Relaxed structures: Ga3AlNP3

In Ga3AlNP3, one Ga atom in 12 (next to 1 N) was replaced by Zn or In. All runs used one cell of 32 atoms, in which the atoms and the lattice relaxed.

Ga3AlNP3 (P3m1), relaxed in vdW-DF3-opt2 (Quantum ESPRESSO):
{"group": "P3m1", "cell": {"a": 3.713, "c": 12.226}, "sites": [["Al", "1c", "2/3", "1/3", 0.2427], ["Ga", "1b", "1/3", "2/3", 0.5073], ["Ga", "1b", "1/3", "2/3", 0.9753], ["Ga", "1c", "2/3", "1/3", 0.7716], ["N", "1b", "1/3", "2/3", 0.8143], ["P", "1b", "1/3", "2/3", 0.3141], ["P", "1c", "2/3", "1/3", 0.0491], ["P", "1c", "2/3", "1/3", 0.5775]]}

Ga3AlNP3 (P3m1), relaxed in HSE06 (VASP):
{"group": "P3m1", "cell": {"a": 3.703, "c": 12.144}, "sites": [["Al", "1a", 0, 0, 0.2428], ["Ga", "1a", 0, 0, 0.7712], ["Ga", "1c", "2/3", "1/3", 0.5076], ["Ga", "1c", "2/3", "1/3", 0.976], ["N", "1c", "2/3", "1/3", 0.8146], ["P", "1a", 0, 0, 0.0485], ["P", "1a", 0, 0, 0.5776], ["P", "1c", "2/3", "1/3", 0.3139]]}

Zn substituting for Ga (next to 1 N) in Ga3AlNP3 (P3m1), 1 in 12, spin-polarized, relaxed in r2SCAN (VASP):
{"group": "P3m1", "cell": {"a": 7.366, "c": 12.232}, "sites": [["Al", "1c", "2/3", "1/3", 0.2433], ["Al", "3d", 0.1671, 0.3342, 0.2427], ["Ga", "1a", 0, 0, 0.5074], ["Ga", "1c", "2/3", "1/3", 0.7724], ["Ga", "3d", 0.0015, 0.5007, 0.9747], ["Ga", "3d", 0.1635, 0.327, 0.7706], ["Ga", "3d", 0.5003, 0.0006, 0.5076], ["N", "1a", 0, 0, 0.8076], ["N", "3d", 0.501, 0.002, 0.8149], ["P", "1a", 0, 0, 0.315], ["P", "1c", "2/3", "1/3", 0.0502], ["P", "1c", "2/3", "1/3", 0.5791], ["P", "3d", 0.1656, 0.3312, 0.0506], ["P", "3d", 0.167, 0.3339, 0.5776], ["P", "3d", 0.5001, 0.0003, 0.3155], ["Zn", "1a", 0, 0, 0.9702]]}

Zn substituting for Ga (next to 1 N) in Ga3AlNP3 (P3m1), 1 in 12, spin-polarized, relaxed in PBEsol (VASP):
{"group": "P3m1", "cell": {"a": 7.339, "c": 12.243}, "sites": [["Al", "1c", "2/3", "1/3", 0.2419], ["Al", "3d", 0.167, 0.3341, 0.2415], ["Ga", "1a", 0, 0, 0.5073], ["Ga", "1c", "2/3", "1/3", 0.774], ["Ga", "3d", 0.0024, 0.5012, 0.9743], ["Ga", "3d", 0.1637, 0.3275, 0.7721], ["Ga", "3d", 0.5004, 0.0007, 0.5072], ["N", "1a", 0, 0, 0.8072], ["N", "3d", 0.5008, 0.0015, 0.8149], ["P", "1a", 0, 0, 0.3159], ["P", "1c", "2/3", "1/3", 0.0492], ["P", "1c", "2/3", "1/3", 0.5802], ["P", "3d", 0.1647, 0.3293, 0.0497], ["P", "3d", 0.167, 0.3341, 0.5786], ["P", "3d", 0.5001, 0.0003, 0.3162], ["Zn", "1a", 0, 0, 0.9688]]}

Zn substituting for Ga (next to 1 N) in Ga3AlNP3 (P3m1), 1 in 12, spin-polarized, relaxed in HSE06 (VASP):
{"group": "P3m1", "cell": {"a": 7.363, "c": 12.258}, "sites": [["Al", "1c", "2/3", "1/3", 0.2431], ["Al", "3d", 0.1672, 0.3343, 0.2427], ["Ga", "1a", 0, 0, 0.5073], ["Ga", "1c", "2/3", "1/3", 0.7729], ["Ga", "3d", 0.0017, 0.5009, 0.9739], ["Ga", "3d", 0.1632, 0.3263, 0.7707], ["Ga", "3d", 0.5004, 0.0007, 0.5076], ["N", "1a", 0, 0, 0.8071], ["N", "3d", 0.5011, 0.0022, 0.8153], ["P", "1a", 0, 0, 0.3148], ["P", "1c", "2/3", "1/3", 0.0502], ["P", "1c", "2/3", "1/3", 0.5795], ["P", "3d", 0.1659, 0.3319, 0.051], ["P", "3d", 0.167, 0.3339, 0.5778], ["P", "3d", 0.5002, 0.0004, 0.3155], ["Zn", "1a", 0, 0, 0.9695]]}

In substituting for Ga (next to 1 N) in Ga3AlNP3 (P3m1), 1 in 12, relaxed in r2SCAN (VASP):
{"group": "P3m1", "cell": {"a": 7.447, "c": 12.239}, "sites": [["Al", "1c", "2/3", "1/3", 0.2422], ["Al", "3d", 0.1679, 0.3358, 0.246], ["Ga", "1a", 0, 0, 0.5072], ["Ga", "1c", "2/3", "1/3", 0.7718], ["Ga", "3d", 0.166, 0.3321, 0.7683], ["Ga", "3d", 0.5001, 0.0002, 0.9742], ["Ga", "3d", 0.5007, 0.0014, 0.5078], ["In", "1a", 0, 0, 0.9792], ["N", "1a", 0, 0, 0.8028], ["N", "3d", 0.5003, 0.0006, 0.814], ["P", "1a", 0, 0, 0.3135], ["P", "1c", "2/3", "1/3", 0.0479], ["P", "1c", "2/3", "1/3", 0.5784], ["P", "3d", 0.1671, 0.3341, 0.5755], ["P", "3d", 0.1757, 0.3514, 0.0539], ["P", "3d", 0.5011, 0.0022, 0.3154]]}

In substituting for Ga (next to 1 N) in Ga3AlNP3 (P3m1), 1 in 12, relaxed in PBEsol (VASP):
{"group": "P3m1", "cell": {"a": 7.43, "c": 12.223}, "sites": [["Al", "1c", "2/3", "1/3", 0.2415], ["Al", "3d", 0.168, 0.336, 0.2458], ["Ga", "1a", 0, 0, 0.5072], ["Ga", "1c", "2/3", "1/3", 0.7722], ["Ga", "3d", 0.166, 0.3321, 0.7688], ["Ga", "3d", 0.5002, 0.0003, 0.9733], ["Ga", "3d", 0.5007, 0.0015, 0.5081], ["In", "1a", 0, 0, 0.9792], ["N", "1a", 0, 0, 0.8026], ["N", "3d", 0.5002, 0.0005, 0.8135], ["P", "1a", 0, 0, 0.3141], ["P", "1c", "2/3", "1/3", 0.047], ["P", "1c", "2/3", "1/3", 0.5789], ["P", "3d", 0.167, 0.334, 0.5759], ["P", "3d", 0.176, 0.3521, 0.0535], ["P", "3d", 0.5013, 0.0026, 0.3162]]}

In substituting for Ga (next to 1 N) in Ga3AlNP3 (P3m1), 1 in 12, relaxed in vdW-DF3-opt2 (Quantum ESPRESSO):
{"group": "P3m1", "cell": {"a": 7.47, "c": 12.293}, "sites": [["Al", "1c", "2/3", "1/3", 0.2419], ["Al", "3d", 0.1679, 0.3358, 0.246], ["Ga", "1a", 0, 0, 0.5068], ["Ga", "1c", "2/3", "1/3", 0.7719], ["Ga", "3d", 0.1662, 0.3323, 0.7683], ["Ga", "3d", 0.5001, 0.0003, 0.9742], ["Ga", "3d", 0.5008, 0.0016, 0.5074], ["In", "1a", 0, 0, 0.979], ["N", "1a", 0, 0, 0.8029], ["N", "3d", 0.5002, 0.0005, 0.814], ["P", "1a", 0, 0, 0.3135], ["P", "1c", "2/3", "1/3", 0.0481], ["P", "1c", "2/3", "1/3", 0.5785], ["P", "3d", 0.1671, 0.3342, 0.5754], ["P", "3d", 0.1757, 0.3515, 0.0544], ["P", "3d", 0.5012, 0.0024, 0.3154]]}

In substituting for Ga (next to 1 N) in Ga3AlNP3 (P3m1), 1 in 12, relaxed in HSE06 (VASP):
{"group": "P3m1", "cell": {"a": 7.45, "c": 12.189}, "sites": [["Al", "1c", "2/3", "1/3", 0.2421], ["Al", "3d", 0.1678, 0.3356, 0.2456], ["Ga", "1a", 0, 0, 0.507], ["Ga", "1c", "2/3", "1/3", 0.7714], ["Ga", "3d", 0.1659, 0.3318, 0.7679], ["Ga", "3d", 0.5, 0, 0.9756], ["Ga", "3d", 0.5007, 0.0015, 0.5076], ["In", "1a", 0, 0, 0.9811], ["N", "1a", 0, 0, 0.8028], ["N", "3d", 0.5004, 0.0007, 0.8142], ["P", "1a", 0, 0, 0.3133], ["P", "1c", "2/3", "1/3", 0.0476], ["P", "1c", "2/3", "1/3", 0.5784], ["P", "3d", 0.167, 0.334, 0.5755], ["P", "3d", 0.1755, 0.351, 0.0533], ["P", "3d", 0.501, 0.002, 0.315]]}
